Crystal record: Rb2AgRhCl6 (P-3m1)

The starting structure is a calculated one, made by putting other elements into a structure from the Materials Project or the Crystallography Open Database and relaxing it with the learned potential PET-OMat.

Method
The geometry is from r2SCAN (our DFT code, 500 eV cutoff) under symmetry constraints. Values from the hybrid HSE06 (our DFT code), PBEsol (our DFT code) and the machine-learned potential PET-OMat-S+D3(BJ) follow a separate relaxation.

Computing times, on virtual CPUs of a shared Intel Xeon server
Method | k-points | One run
r2SCAN (our DFT code) | 4×4×4 | 49 s on 1 CPU
r2SCAN (GPAW) | 4×4×4 | not given
PBEsol (our DFT code) | 4×4×4 | 42 s on 1 CPU
r2SCAN+D3(BJ)-ATM (our DFT code) | 4×4×4 | 27 s on 1 CPU
HSE06 (our DFT code) | 4×4×4 | 1.8 min on 2 CPUs
HISS (our DFT code) | 3×3×3 | 95 s on 1 CPU
PET-OMat-S+D3(BJ) | n/a | under 1 s on 1 CPU
One run is the wall time to compute the 10-atom cell from scratch, at fixed geometry with those k-points, plus any analysis of its bands, orbitals and charges, which differs between methods. Semilocal runs correct the energies, forces and stresses of HISS (our DFT code) for a coarse k-mesh, and a single run's time leaves them out.

Properties
Property | Method and value
Band gap (eV) | r2SCAN gives 1.67, HSE06 gives 3.13, PBEsol gives 1.34
Formation energy (eV/atom) | r2SCAN gives −1.413, HSE06 gives −1.344, PBEsol gives −1.211, PET-OMat-S+D3(BJ) gives −1.399
Volume per atom (Å³) | r2SCAN gives 28.25, HSE06 gives 29.72, PBEsol gives 27.35, PET-OMat-S+D3(BJ) gives 27.18
Bulk modulus (GPa) | PBEsol gives 12, PET-OMat-S+D3(BJ) gives 13
Harmonic-mean electron mass (m_e) | r2SCAN gives 1.407, PBEsol gives 1.299
Harmonic-mean hole mass (m_e) | r2SCAN gives 2.44, PBEsol gives 2.17

In r2SCAN the gap is indirect; the valence edge is mainly Cl p, Ag d and Rh d.

Stability
At 0 K, PBEsol finds no imaginary vibration at the zone centre.

Structure
data_Rb2AgRhCl6
_symmetry_space_group_name_H-M 'P-3m1'
_symmetry_Int_Tables_number 164
_cell_length_a 7.013
_cell_length_b 7.013
_cell_length_c 6.631
_cell_angle_alpha 90
_cell_angle_beta 90
_cell_angle_gamma 120
loop_
_atom_site_label
_atom_site_fract_x
_atom_site_fract_y
_atom_site_fract_z
Cl1 0.3177 0.1588 0.293
Rb1 0.3333 0.6667 0.304
Rh1 0 0 0.5
Ag1 0 0 0